Computed properties of V3C2 (R-3c)

V3C2 was modelled from Mo3C2 (R-3c) by replacing Mo by V.

Method
Structure relaxed by r2SCAN in a DFT program. Relaxed separately: the hybrid HSE06 and PBEsol.

Computing times, on virtual CPUs of a shared AMD EPYC server
Method | k-points | One run
r2SCAN | 8×8×8 | 32 s on 1 CPU
PBEsol | 8×8×8 | 25 s on 1 CPU
r2SCAN+SOC | 8×8×8 | 60 s on 2 CPUs
HSE06 | 8×8×8 | 35 s on 8 CPUs
One run is the wall time to compute the 10-atom cell from scratch, at fixed geometry with those k-points, plus any analysis of its bands, orbitals and charges, which differs between methods.

The formation energy's elemental references include diamond-cubic C. The resistivity is only the part that phonons cause in a perfect, ordered crystal, by the Boltzmann equation with harmonic phonons and no thermal expansion. In tests, half of 74 compounds measured 1.1 to 2 times r2SCAN's value, or 1.2 to 2.1 times PBEsol's, in part from their defects. A quarter measured more, carbides often several times as much, and a few about a third less than was computed. With a mean free path under about 3 nm a real metal's resistivity begins to saturate. That is left out, and may be why PBEsol puts titanium's and vanadium's about 25% high. Vanadium's is 60% high in r2SCAN, which makes its coupling too strong. The mean over directions is the inverse of the mean conductivity, and is near a polycrystal's value. HSE06 tends to make a metal's bands too wide and its moments too large, so a GGA is often nearer to measurement.

Structure
Trigonal, R-3c (No. 167, hexagonal axes), with a = 5.060 Å, c = 13.754 Å
C 12c (0, 0, 0.1569)
V 18e (0, 0.3210, 1/4)

Stability
At 0 K, r2SCAN finds no imaginary vibration in a supercell of 80 atoms.

Properties
Formation energy (eV/atom): r2SCAN gives −0.614, HSE06 gives −0.642, PBEsol gives −0.572
Volume per atom (Å³): r2SCAN gives 10.17, HSE06 gives 9.92, PBEsol gives 9.99
Resistivity from phonons at 300 K (mean over directions), in μΩ cm: r2SCAN gives 57.8, PBEsol gives 45.0
Bulk modulus (GPa): HSE06 gives 294, PBEsol gives 278

It has no band gap in r2SCAN, and the states at the Fermi level are mainly V d. It has none in HSE06 either.